Relaxed structures: V3Ag2

Films of V3Ag2 with (110) faces were cut to different thicknesses. Each has the bulk's composition, and bare surfaces. The in-plane lattice was held at the bulk's, and all atoms relaxed.

The (110) surface of V3Ag2 (I4/mmm), 4.2 Å film, relaxed in r2SCAN:
10
Lattice="4.2669 0 0 -2.1335 8.1863 0 0 0 15.1199" pbc="T T F"
Ag 2.133 3.175 6.435
Ag 0 5.012 6.435
V 2.133 0 6.549
V 0 1.327 6.716
V 2.133 6.86 6.716
V 2.133 1.327 8.404
V 0 6.86 8.404
V 0 0 8.571
Ag 0 3.175 8.685
Ag 2.133 5.012 8.685

The (110) surface of V3Ag2 (I4/mmm), 4.2 Å film, relaxed in PBEsol:
10
Lattice="4.24 0 0 -2.12 8.068 0 0 0 15.1199" pbc="T T F"
Ag 2.12 3.121 6.463
Ag 0 4.947 6.463
V 2.12 0 6.575
V 0 1.314 6.682
V 2.12 6.755 6.682
V 2.12 1.314 8.438
V 0 6.755 8.438
V 0 0 8.544
Ag 0 3.121 8.657
Ag 2.12 4.947 8.657

The (110) surface of V3Ag2 (I4/mmm), 6.4 Å film, relaxed in r2SCAN:
15
Lattice="4.2669 0 0 -2.1335 8.1863 0 0 0 17.2398" pbc="T T F"
Ag 2.133 3.105 6.481
Ag 0 5.081 6.481
V 2.133 0 6.649
V 0 1.243 6.592
V 2.133 6.943 6.592
V 0 0 8.62
V 2.133 1.389 8.62
Ag 0 3.175 8.62
Ag 2.133 5.011 8.62
V 0 6.797 8.62
V 2.133 0 10.591
V 0 1.243 10.647
V 2.133 6.943 10.647
Ag 2.133 3.105 10.759
Ag 0 5.081 10.759

The (110) surface of V3Ag2 (I4/mmm), 6.4 Å film, relaxed in PBEsol:
15
Lattice="4.24 0 0 -2.12 8.068 0 0 0 17.2398" pbc="T T F"
Ag 2.12 3.07 6.496
Ag 0 4.999 6.496
V 2.12 0 6.648
V 0 1.243 6.603
V 2.12 6.825 6.603
V 0 0 8.62
V 2.12 1.38 8.62
Ag 0 3.129 8.62
Ag 2.12 4.939 8.62
V 0 6.688 8.62
V 2.12 0 10.592
V 0 1.243 10.637
V 2.12 6.825 10.637
Ag 2.12 3.07 10.744
Ag 0 4.999 10.744

The (110) surface of V3Ag2 (I4/mmm), 8.5 Å film, relaxed in r2SCAN:
20
Lattice="4.2669 0 0 -2.1335 8.1863 0 0 0 19.3597" pbc="T T F"
Ag 2.133 3.123 6.461
Ag 0 5.063 6.461
V 2.133 0 6.639
V 0 1.251 6.612
V 2.133 6.936 6.612
V 2.133 1.371 8.543
V 0 6.816 8.543
Ag 0 3.153 8.621
Ag 2.133 5.033 8.621
V 0 0 8.661
V 2.133 0 10.698
Ag 2.133 3.153 10.739
Ag 0 5.033 10.739
V 0 1.371 10.816
V 2.133 6.816 10.816
V 0 0 12.72
V 2.133 1.251 12.747
V 0 6.936 12.747
Ag 0 3.123 12.899
Ag 2.133 5.063 12.899

The (110) surface of V3Ag2 (I4/mmm), 8.5 Å film, relaxed in PBEsol:
20
Lattice="4.24 0 0 -2.12 8.068 0 0 0 19.3597" pbc="T T F"
Ag 2.12 3.079 6.486
Ag 0 4.989 6.486
V 0 1.246 6.613
V 2.12 6.822 6.613
V 2.12 0 6.65
V 2.12 1.361 8.57
Ag 0 3.11 8.622
Ag 2.12 4.958 8.622
V 0 6.707 8.57
V 0 0 8.664
V 2.12 0 10.695
Ag 2.12 3.11 10.738
Ag 0 4.958 10.738
V 0 1.361 10.79
V 2.12 6.707 10.79
V 0 0 12.709
V 2.12 1.246 12.747
V 0 6.822 12.747
Ag 0 3.079 12.873
Ag 2.12 4.989 12.873
